Relaxed structures: Y3In2N5

Films of Y3In2N5 with (11-20) faces were cut to different thicknesses. Each has the bulk's composition, and bare surfaces. Indices refer to the conventional cell of the ordered crystal (R-3m). On the cubic axes of the simpler crystal in which Y and In aren't told apart, (11-20) is of the type {110}. The in-plane lattice was held at the bulk's, and all atoms relaxed.

The (11-20) surface of Y3In2N5 (R-3m), 3.4 Å film, relaxed in PBE:
20
Lattice="13.7562 0 0 -0.865 5.9119 0 0 0 14.7248" pbc="T T F"
Y 6.878 0 6.574
N 10.918 0.703 6.614
Y 1.223 1.254 6.581
Y 11.668 4.658 6.581
N 1.973 5.209 6.614
N 5.301 1.851 6.65
N 7.59 4.061 6.65
In 9.263 2.378 6.883
N -0.433 2.956 6.879
In 3.628 3.534 6.883
N 0 0 7.846
In 4.06 0.578 7.841
In 8.831 5.333 7.841
N 8.023 1.105 8.075
Y 12.101 1.702 8.144
N 2.406 2.253 8.11
N 10.485 3.659 8.11
Y 0.79 4.21 8.144
N 4.868 4.806 8.075
Y 6.446 2.956 8.151

The (11-20) surface of Y3In2N5 (R-3m), 5.2 Å film, relaxed in PBE:
30
Lattice="13.7562 0 0 -0.865 5.9119 0 0 0 16.4496" pbc="T T F"
Y 6.878 0 6.543
Y 1.117 1.369 6.547
In 9.147 2.49 6.545
In 3.744 3.421 6.545
Y 11.774 4.543 6.547
N 10.559 0.914 6.571
N 5.144 1.791 6.589
N -0.433 2.956 6.637
N 7.747 4.121 6.589
N 2.332 4.998 6.571
N 0 0 8.225
In 4.117 0.474 8.225
N 7.826 1.102 8.225
Y 11.952 1.736 8.225
N 2.24 2.109 8.225
Y 6.446 2.956 8.225
N 10.651 3.803 8.225
Y 0.939 4.175 8.225
N 5.065 4.81 8.225
In 8.774 5.438 8.225
N -0.433 2.956 9.812
Y 6.878 0 9.906
N 10.559 0.914 9.878
Y 1.117 1.369 9.903
N 5.144 1.791 9.86
In 9.147 2.49 9.905
In 3.744 3.421 9.905
N 7.747 4.121 9.86
Y 11.774 4.543 9.903
N 2.332 4.998 9.878

The (11-20) surface of Y3In2N5 (R-3m), 6.9 Å film, relaxed in PBE:
40
Lattice="13.7562 0 0 -0.865 5.9119 0 0 0 18.1743" pbc="T T F"
Y 6.878 0 6.509
N 10.789 0.727 6.546
Y 1.192 1.286 6.532
Y 11.699 4.626 6.532
N 2.102 5.185 6.546
N 5.212 1.841 6.583
N 7.679 4.07 6.583
In 9.23 2.389 6.721
N -0.433 2.956 6.716
In 3.661 3.523 6.721
N 0 0 7.92
In 4.061 0.564 7.923
In 8.83 5.348 7.923
N 7.976 1.106 8.088
Y 12.034 1.741 8.127
N 2.366 2.263 8.125
N 10.525 3.649 8.125
Y 0.857 4.17 8.127
N 4.915 4.806 8.088
Y 6.446 2.956 8.179
Y 6.878 0 9.996
N 10.957 0.693 10.049
Y 1.29 1.215 10.048
Y 11.601 4.697 10.048
N 1.934 5.219 10.049
N 5.348 1.85 10.086
N 7.543 4.062 10.086
In 9.262 2.392 10.251
N -0.433 2.956 10.254
In 3.629 3.52 10.251
N 0 0 11.458
In 4.094 0.567 11.453
In 8.797 5.345 11.453
N 8.112 1.114 11.592
Y 12.131 1.67 11.642
N 2.535 2.229 11.628
N 10.356 3.683 11.628
Y 0.76 4.242 11.642
N 4.78 4.797 11.592
Y 6.446 2.956 11.666
